Relaxed structures from a DFT study of Cl on C's site in C (Fd-3m)

They can include metastable forms and reference structures, such as a clean host or a free molecule. Learned potentials proposed many of the starting structures, and made any amorphous part.

A periodic cell (C279Cl, charge +2, atomic moments summing to 0.6 μB), relaxed in r2SCAN:
280
Lattice="0 -7.1195 10.6792 -7.1195 -10.6792 0 10.6792 0 -7.1195" pbc="T T T"
C 9.293 -1.386 -6.676
Cl 3.922 -10.318 -6.593
C 4.894 -7.553 -5.795
C 6.675 -5.781 -5.786
C 8.449 -4.011 -5.783
C 8.431 -0.448 -5.783
C 2.971 -9.225 -5.643
C 4.006 -8.425 -4.868
C 5.785 -6.671 -4.895
C 7.561 -4.896 -4.892
C 5.779 -3.117 -4.893
C 9.338 -3.125 -4.888
C 7.554 -1.341 -4.889
C 2.174 -10.233 -4.845
C 3.111 -11.126 -3.983
C 1.3 -9.337 -3.971
C 4.889 -9.345 -3.992
C 6.673 -7.564 -4.007
C 3.103 -7.543 -3.983
C 4.892 -5.781 -4.004
C 6.671 -4.005 -4.004
C 4.891 -2.225 -4.004
C 8.45 -2.228 -4.002
C 6.667 -0.446 -4.001
C 2.218 -12.02 -3.105
C 0.428 -10.236 -3.098
C 4.001 -10.234 -3.103
C 5.785 -8.451 -3.112
C 2.216 -8.449 -3.099
C 0.444 -6.671 -3.113
C 4.004 -6.665 -3.106
C 7.562 -6.675 -3.115
C 2.225 -4.892 -3.113
C 5.783 -4.894 -3.114
C 4.003 -3.115 -3.114
C 7.561 -3.117 -3.112
C 5.782 -1.338 -3.113
C 3.112 -12.908 -2.219
C -2.223 -11.122 -2.227
C 1.329 -11.125 -2.217
C 4.894 -11.124 -2.22
C -0.452 -9.342 -2.217
C 3.109 -9.342 -2.216
C 1.329 -7.559 -2.217
C 4.89 -7.562 -2.223
C -0.444 -5.782 -2.225
C 3.112 -5.78 -2.22
C 6.672 -5.785 -2.225
C 1.334 -4.005 -2.225
C 4.893 -4.004 -2.224
C 8.452 -4.006 -2.225
C 3.114 -2.223 -2.224
C 6.673 -2.226 -2.223
C 2.221 -13.796 -1.334
C 0.442 -12.016 -1.331
C 4.003 -12.011 -1.336
C -1.336 -10.234 -1.332
C 2.22 -10.234 -1.33
C 5.783 -10.232 -1.334
C 0.442 -8.453 -1.33
C 4.002 -8.453 -1.332
C 7.561 -8.453 -1.338
C -3.097 -8.444 -1.343
C -1.33 -6.67 -1.336
C 2.223 -6.672 -1.331
C 5.781 -6.674 -1.336
C 0.446 -4.896 -1.335
C 4.004 -4.894 -1.333
C 7.562 -4.895 -1.336
C 2.227 -3.118 -1.336
C 5.784 -3.116 -1.335
C 4.007 -1.335 -1.336
C 4.895 -12.894 -0.454
C -3.969 -7.526 -0.452
C 3.115 -14.682 -0.449
C 1.333 -12.905 -0.443
C -3.995 -11.114 -0.445
C -0.446 -11.124 -0.443
C 3.112 -11.123 -0.444
C -2.219 -9.34 -0.446
C 1.332 -9.343 -0.441
C 4.89 -9.344 -0.445
C -0.445 -7.561 -0.443
C 3.112 -7.563 -0.443
C 6.667 -7.566 -0.45
C -2.217 -5.775 -0.447
C 1.334 -5.785 -0.442
C 4.893 -5.785 -0.444
C 8.452 -5.785 -0.448
C -0.446 -4.01 -0.446
C 3.115 -4.007 -0.443
C 6.673 -4.006 -0.444
C 1.332 -2.238 -0.441
C 4.897 -2.225 -0.444
C 0.444 -13.795 0.445
C 4.005 -13.776 0.426
C -1.333 -12.015 0.446
C 2.222 -12.012 0.445
C 5.784 -12.008 0.44
C -3.107 -10.232 0.444
C 0.443 -10.234 0.447
C 4.001 -10.233 0.445
C -1.333 -8.452 0.446
C 2.223 -8.454 0.447
C 5.779 -8.455 0.442
C -4.858 -8.415 0.426
C -3.098 -6.656 0.443
C 0.445 -6.675 0.447
C 4.003 -6.675 0.446
C 7.554 -6.674 0.435
C -1.333 -4.894 0.446
C 2.225 -4.898 0.447
C 5.784 -4.897 0.444
C 9.343 -4.893 0.442
C 0.444 -3.127 0.447
C 4.013 -3.124 0.444
C 2.253 -1.363 0.443
C 1.335 -14.684 1.334
C -3.985 -12.927 1.346
C -0.444 -12.905 1.336
C 3.114 -12.899 1.331
C -2.22 -11.125 1.336
C 1.333 -11.123 1.335
C 4.891 -11.123 1.332
C -3.996 -9.342 1.325
C -0.445 -9.343 1.336
C 3.112 -9.344 1.335
C 6.665 -9.348 1.33
C -2.221 -7.56 1.334
C 1.334 -7.564 1.336
C 4.891 -7.566 1.334
C 8.43 -7.576 1.313
C -0.445 -5.786 1.336
C 3.114 -5.787 1.336
C 6.671 -5.787 1.333
C 10.243 -5.784 1.324
C 1.336 -4.013 1.339
C 4.898 -4.01 1.336
C -0.448 -2.247 1.338
C -5.667 -11.266 1.477
C 4.022 -15.535 2.186
C -1.333 -13.796 2.224
C 2.224 -13.791 2.222
C -3.103 -12.019 2.229
C 0.445 -12.013 2.224
C 4.002 -12.011 2.222
C -1.333 -10.233 2.226
C 2.223 -10.234 2.225
C 5.778 -10.236 2.223
C -3.113 -8.451 2.224
C 0.444 -8.454 2.226
C 4.002 -8.455 2.224
C 7.547 -8.463 2.22
C -1.334 -6.675 2.227
C 2.224 -6.676 2.226
C 5.78 -6.676 2.223
C 9.316 -6.673 2.195
C 0.444 -4.9 2.228
C 4.006 -4.899 2.225
C 7.56 -4.893 2.221
C 2.229 -3.131 2.233
C -6.674 -12.064 2.275
C -4.868 -10.23 2.252
C 1.32 -16.467 3.116
C -0.447 -14.684 3.115
C 3.123 -14.673 3.113
C -5.779 -12.938 3.149
C -2.219 -12.908 3.118
C 1.334 -12.901 3.115
C 4.894 -12.897 3.11
C -3.985 -11.134 3.136
C -0.445 -11.124 3.115
C 3.113 -11.123 3.114
C 6.665 -11.13 3.112
C 8.419 -9.378 3.108
C -2.223 -9.344 3.114
C 1.334 -9.344 3.114
C 4.89 -9.346 3.114
C -0.445 -7.565 3.115
C 3.113 -7.566 3.115
C 6.664 -7.569 3.112
C -2.227 -5.787 3.115
C 1.335 -5.788 3.117
C 4.893 -5.787 3.115
C -0.447 -4.013 3.119
C 3.119 -4.013 3.119
C -1.337 -15.574 4.003
C 2.196 -15.545 4.001
C -3.113 -13.796 4.005
C 0.436 -13.786 4.003
C 4.004 -13.785 4.003
C -4.891 -12.021 4.019
C -1.334 -12.013 4.005
C 2.223 -12.011 4.004
C 5.78 -12.014 4.004
C 7.547 -10.25 4.007
C -3.107 -10.232 4.012
C 0.445 -10.233 4.004
C 4.002 -10.235 4.004
C -1.335 -8.454 4.004
C 2.224 -8.455 4.004
C 5.778 -8.458 4.004
C 0.444 -6.676 4.005
C 4.004 -6.677 4.004
C 7.551 -6.677 4.004
C -1.338 -4.899 4.007
C 2.225 -4.9 4.007
C 0.442 -3.132 4.021
C -0.452 -16.463 4.895
C -2.224 -14.683 4.893
C 1.312 -14.663 4.904
C -4.001 -12.907 4.899
C -0.449 -12.9 4.895
C 3.112 -12.898 4.895
C -2.222 -11.125 4.897
C 1.333 -11.122 4.894
C 4.891 -11.124 4.894
C -4.006 -9.344 4.896
C -0.446 -9.345 4.893
C 3.113 -9.345 4.894
C 6.665 -9.349 4.896
C -2.227 -7.565 4.892
C 1.335 -7.565 4.893
C 4.892 -7.566 4.893
C -0.446 -5.787 4.894
C 3.116 -5.786 4.893
C 1.336 -4.013 4.901
C -3.111 -15.573 5.779
C 0.43 -15.569 5.791
C -4.893 -13.793 5.783
C -1.337 -13.791 5.784
C 2.22 -13.782 5.789
C -3.113 -12.013 5.786
C 0.443 -12.013 5.783
C 4.003 -12.012 5.786
C -1.334 -10.235 5.783
C 2.224 -10.234 5.784
C 0.444 -8.455 5.781
C 4.003 -8.456 5.783
C -1.337 -6.676 5.782
C 2.226 -6.676 5.781
C 5.784 -6.675 5.781
C 0.444 -4.898 5.785
C -2.217 -16.462 6.665
C -3.999 -14.68 6.666
C -0.451 -14.678 6.677
C -2.225 -12.902 6.673
C 1.331 -12.897 6.678
C -4.006 -11.122 6.672
C -0.447 -11.126 6.671
C 3.113 -11.122 6.676
C -2.23 -9.347 6.668
C 1.334 -9.344 6.672
C -0.447 -7.566 6.668
C 3.117 -7.563 6.67
C 1.338 -5.783 6.668
C -3.098 -17.352 7.546
C -4.886 -15.566 7.546
C -1.334 -15.571 7.563
C -3.112 -13.79 7.561
C -1.335 -12.015 7.562
C -3.118 -10.235 7.561
C 0.446 -10.242 7.556
C -1.341 -8.459 7.552
C 2.227 -8.454 7.562
C 0.446 -6.674 7.555
C -3.969 -16.457 8.418
C -5.779 -14.647 8.416
C -4.002 -12.895 8.447
C -2.229 -11.128 8.449
C -0.456 -9.365 8.434
C 1.335 -7.554 8.444
C -2.217 -14.677 8.45
C -4.857 -17.335 9.307
C -4.887 -13.775 9.334
C -3.115 -12.012 9.342
C -1.342 -10.248 9.34
C 0.448 -8.482 9.316
C -5.576 -16.252 10.024
C -0.588 -7.706 10.115

A periodic cell (C127Cl, charge +3), relaxed in HSE06:
128
Lattice="7.1195 -7.1195 0 7.1195 0 7.1195 0 -7.1195 7.1195" pbc="T T T"
C 4.877 -3.986 1.345
C 3.137 -2.245 1.345
C 6.532 -5.646 1.474
C 1.476 -0.589 1.48
C 3.995 -4.893 2.226
C 2.227 -3.125 2.226
C 7.556 -8.485 2.255
C 5.753 -6.681 2.253
C 6.676 -7.563 3.13
C 4.877 -5.773 3.133
C 8.452 -5.788 3.129
C 3.117 -4.004 3.113
C 6.666 -3.985 3.133
C 1.349 -2.244 3.134
C 4.896 -2.225 3.114
C 3.136 -0.456 3.135
C 7.557 -10.234 4.004
C 5.779 -8.457 4.009
C 9.347 -8.456 4.015
C 4.004 -6.679 4.003
C 7.563 -6.675 4.015
C 2.228 -4.891 3.993
C 5.782 -4.892 4.013
C 4.005 -3.114 4.004
C 6.675 -9.342 4.896
C 4.897 -7.563 4.896
C 8.456 -7.565 4.9
C 3.137 -5.772 4.873
C 6.675 -5.784 4.9
C 10.233 -5.785 4.896
C 1.349 -3.985 4.874
C 4.897 -4.004 4.893
C 8.453 -4.006 4.896
C 3.117 -2.224 4.894
C 6.666 -2.244 4.874
C 4.877 -0.456 4.875
C 7.556 -11.983 5.753
C 5.779 -10.229 5.781
C 9.347 -10.223 5.781
C 4.006 -8.456 5.781
C 7.562 -8.452 5.785
C 11.114 -8.456 5.782
C 2.255 -6.677 5.75
C 5.785 -6.675 5.786
C 9.341 -6.673 5.786
C 4.015 -4.891 5.781
C 7.564 -4.896 5.786
C 5.782 -3.123 5.781
C 1.477 -5.639 6.527
C 6.531 -0.583 6.534
C 6.676 -11.109 6.675
C 4.896 -9.342 6.675
C 8.456 -9.338 6.672
C 3.129 -7.561 6.677
C 6.676 -7.562 6.675
C 10.229 -7.565 6.673
C 4.901 -5.783 6.673
C 8.454 -5.785 6.675
C 11.999 -5.786 6.676
C 3.136 -3.984 6.662
C 6.674 -4.01 6.673
C 10.232 -4.005 6.675
C 4.877 -2.242 6.663
C 8.451 -2.238 6.677
Cl 7.576 -13.793 7.564
C 5.753 -11.985 7.558
C 9.374 -11.981 7.566
C 4.004 -10.235 7.559
C 7.562 -10.223 7.562
C 11.124 -10.233 7.567
C 2.255 -8.487 7.562
C 5.785 -8.452 7.562
C 9.341 -8.452 7.564
C 12.872 -8.483 7.569
C 4.015 -6.674 7.564
C 7.563 -6.674 7.563
C 11.111 -6.674 7.564
C 5.785 -4.896 7.565
C 9.341 -4.896 7.562
C 7.562 -3.125 7.564
C 8.451 -11.109 8.45
C 3.129 -5.788 8.45
C 6.674 -9.338 8.454
C 10.233 -9.342 8.452
C 4.902 -7.565 8.454
C 8.454 -7.562 8.451
C 11.999 -7.562 8.452
C 6.676 -5.785 8.452
C 10.228 -5.784 8.455
C 4.896 -4.006 8.453
C 8.456 -4.01 8.454
C 6.676 -2.239 8.452
C 11.126 -12.011 9.346
C 5.782 -10.225 9.346
C 9.345 -10.23 9.346
C 12.899 -10.238 9.346
C 4.015 -8.457 9.346
C 7.564 -8.452 9.341
C 11.117 -8.457 9.347
C 5.785 -6.673 9.342
C 9.341 -6.675 9.342
C 7.562 -4.896 9.341
C 9.375 -13.791 9.377
C 7.565 -11.983 9.375
C 10.234 -11.123 10.233
C 8.453 -9.342 10.231
C 12.013 -9.345 10.234
C 6.674 -7.565 10.227
C 10.233 -7.563 10.232
C 4.896 -5.785 10.232
C 8.456 -5.782 10.227
C 6.676 -4.006 10.232
C 11.123 -13.789 11.124
C 9.345 -12.011 11.127
C 12.898 -12.01 11.119
C 7.566 -10.234 11.123
C 11.121 -10.233 11.123
C 5.782 -8.456 11.114
C 9.344 -8.456 11.119
C 7.563 -6.673 11.111
C 12.013 -11.123 12.013
C 10.233 -9.344 12.013
C 8.451 -7.561 11.998
C 6.676 -5.785 11.997
C 12.873 -13.786 12.874
C 11.117 -12.01 12.901
C 9.344 -10.237 12.901
C 7.564 -8.485 12.872

A periodic cell (C127Cl, charge +2, net moment 1 μB), relaxed in HSE06:
128
Lattice="7.1195 -7.1195 0 7.1195 0 7.1195 0 -7.1195 7.1195" pbc="T T T"
C 4.87 -3.977 1.344
C 3.133 -2.243 1.343
C 6.537 -5.588 1.486
C 1.494 -0.582 1.469
C 3.99 -4.887 2.231
C 2.224 -3.123 2.231
C 7.573 -8.486 2.261
C 5.753 -6.649 2.258
C 6.681 -7.551 3.124
C 4.871 -5.77 3.14
C 8.451 -5.778 3.13
C 3.111 -4.003 3.12
C 6.667 -3.975 3.142
C 1.343 -2.244 3.139
C 4.892 -2.22 3.116
C 3.131 -0.449 3.137
C 7.557 -10.235 4.011
C 9.343 -8.455 4.018
C 5.781 -8.448 4.005
C 3.997 -6.672 4.011
C 7.563 -6.668 4.016
C 2.22 -4.891 4.003
C 5.777 -4.886 4.019
C 4 -3.112 4.008
C 6.674 -9.337 4.897
C 4.895 -7.558 4.897
C 8.454 -7.56 4.902
C 3.121 -5.777 4.888
C 6.672 -5.779 4.902
C 10.232 -5.781 4.898
C 1.336 -3.99 4.887
C 4.89 -4.003 4.899
C 8.452 -4.003 4.897
C 3.112 -2.224 4.899
C 6.668 -2.245 4.873
C 4.873 -0.449 4.876
C 7.55 -11.993 5.771
C 5.778 -10.224 5.783
C 9.339 -10.226 5.787
C 4.004 -8.451 5.783
C 11.11 -8.455 5.784
C 7.56 -8.448 5.788
C 2.233 -6.676 5.771
C 5.782 -6.67 5.788
C 9.34 -6.669 5.788
C 4.003 -4.892 5.788
C 7.562 -4.893 5.788
C 5.777 -3.123 5.783
C 6.548 -0.588 6.497
C 1.428 -5.676 6.573
C 6.671 -11.103 6.679
C 4.894 -9.336 6.676
C 8.453 -9.335 6.676
C 3.124 -7.56 6.679
C 6.674 -7.559 6.676
C 10.229 -7.56 6.675
C 4.896 -5.78 6.676
C 8.452 -5.782 6.677
C 12.004 -5.781 6.678
C 3.121 -3.991 6.673
C 6.672 -4.007 6.675
C 10.232 -4.003 6.676
C 4.871 -2.245 6.667
C 8.453 -2.237 6.674
C 12.871 -8.485 7.548
C 5.75 -11.965 7.567
C 9.352 -11.993 7.573
C 4.001 -10.229 7.564
C 7.56 -10.218 7.566
C 11.116 -10.235 7.568
C 2.262 -8.486 7.564
C 5.782 -8.447 7.565
C 9.34 -8.447 7.566
C 4.009 -6.671 7.566
C 7.561 -6.67 7.566
C 11.115 -6.668 7.564
C 5.782 -4.892 7.566
C 9.34 -4.893 7.565
C 7.563 -3.121 7.563
Cl 7.469 -13.892 7.659
C 12.01 -7.549 8.445
C 6.68 -2.231 8.448
C 8.449 -11.102 8.457
C 6.672 -9.333 8.457
C 10.233 -9.336 8.454
C 4.897 -7.561 8.456
C 8.453 -7.558 8.454
C 3.124 -5.783 8.455
C 6.673 -5.781 8.454
C 10.229 -5.779 8.456
C 4.894 -4.002 8.454
C 8.454 -4.007 8.456
C 11.123 -12.007 9.347
C 9.344 -10.223 9.347
C 12.9 -10.231 9.345
C 4.01 -8.453 9.349
C 7.562 -8.447 9.344
C 11.124 -8.448 9.344
C 5.782 -6.669 9.343
C 9.34 -6.67 9.344
C 7.561 -4.892 9.344
C 9.377 -13.788 9.377
C 7.561 -11.96 9.383
C 5.778 -10.218 9.35
C 10.234 -11.117 10.235
C 8.452 -9.337 10.233
C 12.016 -9.337 10.232
C 6.672 -7.561 10.229
C 10.233 -7.558 10.232
C 4.894 -5.781 10.233
C 8.453 -5.78 10.231
C 6.674 -4.002 10.233
C 11.12 -13.787 11.126
C 9.345 -12.006 11.129
C 12.898 -12.007 11.12
C 7.562 -10.229 11.126
C 11.123 -10.227 11.123
C 5.779 -8.454 11.115
C 9.345 -8.451 11.119
C 7.561 -6.671 11.115
C 12.013 -11.117 12.013
C 10.234 -9.339 12.013
C 8.45 -7.561 11.999
C 6.672 -5.782 12
C 12.873 -13.789 12.865
C 11.12 -12.007 12.902
C 9.345 -10.235 12.901
C 7.563 -8.489 12.857

A periodic cell (C127Cl, charge +1), relaxed in HSE06:
128
Lattice="7.1195 -7.1195 0 7.1195 0 7.1195 0 -7.1195 7.1195" pbc="T T T"
Cl 7.365 -6.853 0.629
C 4.869 -3.975 1.34
C 3.134 -2.243 1.34
C 6.542 -5.563 1.486
C 1.518 -0.578 1.468
C 3.99 -4.885 2.232
C 2.226 -3.123 2.231
C 7.593 -8.489 2.264
C 5.749 -6.631 2.264
C 6.686 -7.546 3.119
C 4.867 -5.768 3.145
C 8.454 -5.775 3.127
C 3.11 -4.003 3.12
C 6.67 -3.972 3.143
C 1.344 -2.247 3.143
C 4.892 -2.219 3.116
C 3.133 -0.445 3.138
C 7.561 -10.238 4.014
C 9.345 -8.455 4.018
C 5.786 -8.444 4.002
C 3.993 -6.668 4.014
C 7.565 -6.665 4.013
C 2.217 -4.893 4.007
C 5.776 -4.884 4.019
C 3.999 -3.112 4.008
C 6.675 -9.336 4.895
C 4.896 -7.557 4.895
C 8.455 -7.559 4.9
C 3.113 -5.782 4.894
C 6.673 -5.777 4.901
C 10.234 -5.779 4.896
C 1.33 -3.997 4.894
C 4.888 -4.004 4.9
C 8.454 -4.001 4.896
C 3.11 -2.224 4.899
C 6.67 -2.246 4.869
C 4.871 -0.445 4.873
C 7.555 -12.005 5.783
C 5.782 -10.223 5.782
C 9.337 -10.23 5.789
C 11.11 -8.456 5.782
C 4.006 -8.449 5.782
C 7.562 -8.447 5.786
C 2.221 -6.673 5.783
C 5.783 -6.669 5.787
C 9.342 -6.668 5.786
C 3.998 -4.893 5.789
C 7.563 -4.891 5.786
C 5.776 -3.123 5.78
C 6.55 -0.589 6.467
C 1.4 -5.707 6.604
C 6.672 -11.105 6.679
C 4.895 -9.336 6.675
C 8.453 -9.335 6.676
C 3.123 -7.559 6.677
C 6.674 -7.558 6.676
C 10.231 -7.559 6.674
C 4.895 -5.78 6.676
C 8.454 -5.78 6.676
C 12.009 -5.78 6.676
C 3.114 -3.998 6.679
C 6.673 -4.005 6.673
C 10.235 -4.001 6.675
C 4.867 -2.25 6.665
C 8.455 -2.233 6.67
C 12.868 -8.489 7.529
C 5.752 -11.957 7.572
C 9.341 -12.005 7.569
C 4.001 -10.228 7.565
C 7.561 -10.22 7.566
C 11.113 -10.238 7.565
C 2.267 -8.482 7.566
C 5.783 -8.447 7.565
C 9.342 -8.447 7.565
C 4.007 -6.67 7.566
C 7.562 -6.669 7.565
C 11.118 -6.666 7.562
C 5.783 -4.891 7.565
C 9.342 -4.891 7.564
C 7.565 -3.119 7.56
C 12.016 -7.545 8.441
C 6.686 -2.225 8.442
C 8.451 -11.103 8.457
C 6.672 -9.333 8.456
C 10.235 -9.335 8.453
C 4.897 -7.56 8.456
C 8.454 -7.558 8.454
C 3.123 -5.782 8.455
C 6.674 -5.78 8.454
C 10.231 -5.778 8.455
C 4.896 -4 8.453
C 8.455 -4.005 8.455
C 11.125 -12.006 9.344
C 9.346 -10.222 9.345
C 12.905 -10.226 9.34
C 4.01 -8.453 9.349
C 7.562 -8.447 9.343
C 11.128 -8.443 9.339
C 5.783 -6.669 9.343
C 9.342 -6.669 9.343
C 7.562 -4.891 9.343
C 9.384 -13.791 9.374
C 7.56 -11.95 9.383
C 5.777 -10.216 9.35
C 10.236 -11.116 10.233
C 8.454 -9.336 10.232
C 12.019 -9.333 10.229
C 6.672 -7.56 10.229
C 10.236 -7.557 10.231
C 4.895 -5.779 10.232
C 8.453 -5.78 10.232
C 6.675 -3.999 10.232
C 11.121 -13.789 11.124
C 9.346 -12.005 11.127
C 12.901 -12.006 11.12
C 7.562 -10.229 11.125
C 11.126 -10.225 11.121
C 5.778 -8.454 11.113
C 9.346 -8.449 11.118
C 7.561 -6.67 11.116
C 12.016 -11.116 12.012
C 10.237 -9.338 12.011
C 8.452 -7.561 12
C 6.673 -5.782 12.002
C 7.562 -8.488 12.847
C 12.874 -13.795 12.856
C 11.123 -12.007 12.902
C 9.347 -10.233 12.9

A periodic cell (C127Cl, net moment 1 μB), relaxed in HSE06:
128
Lattice="7.1195 -7.1195 0 7.1195 0 7.1195 0 -7.1195 7.1195" pbc="T T T"
C 3.097 -2.214 1.332
C 4.876 -3.971 1.352
C 1.334 -0.495 1.391
C 6.605 -5.557 1.608
C 7.544 -8.468 2.244
C 3.995 -4.882 2.237
C 2.212 -3.11 2.224
C 5.762 -6.616 2.301
C 6.669 -7.546 3.139
C 8.453 -5.758 3.146
C 3.105 -3.995 3.115
C 1.322 -2.226 3.122
C 4.881 -2.214 3.11
C 3.097 -0.436 3.11
C 4.869 -5.768 3.156
C 6.678 -3.952 3.165
C 7.557 -10.226 4.002
C 5.781 -8.448 4.016
C 9.331 -8.448 4.005
C 3.998 -6.665 4.013
C 7.563 -6.663 4.023
C 2.218 -4.888 3.998
C 5.776 -4.877 4.028
C 3.995 -3.109 4.005
C 6.678 -2.269 4.848
C 6.674 -9.339 4.903
C 4.89 -7.558 4.903
C 8.454 -7.557 4.904
C 3.121 -5.784 4.881
C 6.671 -5.776 4.908
C 10.249 -5.785 4.908
C 1.327 -3.981 4.877
C 4.886 -4.005 4.9
C 8.461 -4.005 4.901
C 3.105 -2.219 4.891
C 4.876 -0.457 4.867
C 7.577 -11.993 5.769
C 5.788 -10.233 5.797
C 9.338 -10.222 5.784
C 3.999 -8.45 5.789
C 11.114 -8.46 5.778
C 7.563 -8.447 5.792
C 2.232 -6.662 5.764
C 5.78 -6.67 5.792
C 9.35 -6.672 5.792
C 3.998 -4.891 5.787
C 7.566 -4.895 5.791
C 5.776 -3.133 5.772
C 1.491 -5.628 6.526
C 6.604 -0.714 6.453
C 6.687 -11.117 6.698
C 4.892 -9.338 6.68
C 8.457 -9.334 6.68
C 3.103 -7.553 6.673
C 6.673 -7.559 6.68
C 10.244 -7.562 6.678
C 4.888 -5.782 6.677
C 8.46 -5.784 6.679
C 12.057 -5.808 6.704
C 3.121 -3.985 6.68
C 6.671 -4.012 6.672
C 10.249 -4.012 6.681
C 4.868 -2.26 6.664
C 8.453 -2.25 6.654
C 12.88 -8.526 7.512
C 2.198 -8.447 7.547
Cl 7.225 -13.832 7.606
C 5.784 -11.965 7.627
C 9.352 -11.987 7.558
C 3.993 -10.219 7.571
C 7.567 -10.219 7.576
C 11.118 -10.237 7.561
C 5.78 -8.447 7.569
C 9.35 -8.447 7.567
C 3.993 -6.669 7.565
C 7.565 -6.671 7.567
C 11.14 -6.675 7.571
C 5.78 -4.896 7.566
C 9.35 -4.897 7.568
C 7.563 -3.127 7.558
C 12.045 -7.547 8.442
C 3.103 -5.777 8.448
C 6.669 -2.243 8.442
C 8.459 -11.097 8.472
C 6.673 -9.332 8.461
C 10.247 -9.333 8.455
C 4.886 -7.557 8.453
C 8.46 -7.559 8.455
C 6.673 -5.784 8.455
C 10.244 -5.782 8.458
C 4.89 -4.007 8.454
C 8.454 -4.008 8.453
C 9.317 -13.77 9.343
C 11.118 -12.013 9.346
C 9.357 -10.218 9.348
C 12.901 -10.24 9.344
C 3.987 -8.443 9.339
C 7.567 -8.448 9.344
C 11.144 -8.444 9.34
C 5.78 -6.673 9.343
C 9.35 -6.671 9.343
C 7.562 -4.896 9.343
C 7.573 -11.918 9.443
C 5.777 -10.209 9.36
C 10.241 -11.118 10.241
C 8.462 -9.337 10.233
C 12.023 -9.34 10.236
C 6.673 -7.565 10.228
C 10.247 -7.559 10.229
C 4.893 -5.785 10.234
C 8.457 -5.784 10.229
C 6.674 -4.007 10.235
C 11.112 -13.794 11.115
C 9.358 -12.009 11.143
C 12.907 -12.021 11.129
C 7.566 -10.231 11.126
C 11.134 -10.234 11.13
C 5.777 -8.464 11.105
C 9.356 -8.452 11.114
C 7.567 -6.68 11.115
C 12.027 -11.128 12.024
C 10.241 -9.345 12.014
C 8.458 -7.576 11.993
C 6.688 -5.802 12.013
C 7.573 -8.547 12.814
C 12.903 -13.85 12.862
C 11.152 -12.025 12.92
C 9.358 -10.247 12.905

A periodic cell (C127Cl, charge -1, net moment 2 μB), relaxed in HSE06:
128
Lattice="7.1195 -7.1195 0 7.1195 0 7.1195 0 -7.1195 7.1195" pbc="T T T"
C 4.885 -3.994 1.32
C 3.134 -2.243 1.319
C 6.539 -5.639 1.482
C 1.49 -0.592 1.479
C 7.573 -8.468 2.226
C 5.777 -6.672 2.228
C 4.005 -4.898 2.217
C 2.227 -3.121 2.216
C 6.682 -7.565 3.105
C 4.89 -5.797 3.116
C 8.457 -5.789 3.106
C 3.12 -4.006 3.103
C 6.688 -3.998 3.117
C 1.33 -2.238 3.116
C 4.897 -2.23 3.102
C 3.128 -0.439 3.116
C 7.573 -10.229 3.998
C 5.79 -8.455 4.002
C 9.344 -8.454 3.998
C 4.016 -6.672 3.998
C 7.567 -6.677 3.997
C 2.238 -4.888 3.994
C 5.79 -4.901 3.998
C 4.007 -3.119 3.996
C 6.682 -9.345 4.892
C 4.902 -7.565 4.892
C 8.457 -7.566 4.89
C 3.156 -5.776 4.868
C 6.681 -5.789 4.889
C 10.236 -5.791 4.893
C 1.353 -3.971 4.868
C 4.904 -4.014 4.886
C 8.457 -4.011 4.892
C 6.667 -2.269 4.864
C 3.113 -2.224 4.885
C 4.858 -0.462 4.863
C 7.631 -11.952 5.761
C 5.795 -10.237 5.789
C 9.361 -10.217 5.778
C 4.008 -8.45 5.788
C 7.569 -8.454 5.783
C 11.105 -8.472 5.777
C 5.791 -6.676 5.782
C 9.344 -6.679 5.782
C 2.293 -6.613 5.764
C 4.027 -4.885 5.778
C 7.566 -4.901 5.782
C 5.773 -3.14 5.777
C 6.424 -0.708 6.549
C 1.589 -5.54 6.565
C 6.7 -11.121 6.679
C 4.902 -9.345 6.674
C 8.463 -9.34 6.673
C 6.681 -7.565 6.673
C 10.231 -7.572 6.672
C 3.126 -7.548 6.679
C 4.907 -5.784 6.673
C 8.457 -5.789 6.673
C 12.014 -5.81 6.678
C 3.163 -3.964 6.682
C 6.675 -4.016 6.672
C 10.237 -4.011 6.674
C 4.854 -2.274 6.681
C 8.438 -2.234 6.677
Cl 7.544 -13.797 7.142
C 5.775 -12.003 7.574
C 9.428 -11.936 7.567
C 4.008 -10.239 7.561
C 7.576 -10.228 7.567
C 11.127 -10.237 7.566
C 2.242 -8.471 7.574
C 5.791 -8.455 7.564
C 9.345 -8.455 7.567
C 12.825 -8.54 7.562
C 4.016 -6.669 7.567
C 7.567 -6.678 7.567
C 11.119 -6.686 7.565
C 5.79 -4.9 7.567
C 9.344 -4.901 7.564
C 7.559 -3.127 7.565
C 8.473 -11.109 8.456
C 6.683 -9.342 8.455
C 10.237 -9.345 8.46
C 4.905 -7.564 8.454
C 8.458 -7.566 8.459
C 12.003 -7.58 8.453
C 3.137 -5.774 8.456
C 6.68 -5.789 8.458
C 10.234 -5.792 8.454
C 4.902 -4.01 8.461
C 8.455 -4.013 8.453
C 6.667 -2.243 8.453
C 9.359 -13.802 9.347
C 7.563 -12.004 9.349
C 5.787 -10.235 9.337
C 4.01 -8.458 9.336
C 5.79 -6.679 9.35
C 7.568 -4.901 9.35
C 11.137 -12.018 9.355
C 9.347 -10.226 9.356
C 12.908 -10.246 9.354
C 7.567 -8.454 9.35
C 11.118 -8.457 9.354
C 9.344 -6.677 9.35
C 10.241 -11.124 10.241
C 8.456 -9.341 10.245
C 12.017 -9.349 10.24
C 6.678 -7.569 10.241
C 10.233 -7.565 10.245
C 4.905 -5.79 10.244
C 8.459 -5.787 10.241
C 6.681 -4.014 10.244
C 11.117 -13.804 11.117
C 9.345 -12.019 11.122
C 12.916 -12.026 11.143
C 7.56 -10.247 11.117
C 11.127 -10.237 11.134
C 5.775 -8.47 11.111
C 9.337 -8.448 11.145
C 7.566 -6.679 11.138
C 12.024 -11.132 12.024
C 10.234 -9.343 12.023
C 8.439 -7.55 12.046
C 6.697 -5.807 12.043
C 12.838 -13.863 12.873
C 11.127 -12.025 12.908
C 9.34 -10.238 12.907
C 7.502 -8.528 12.876
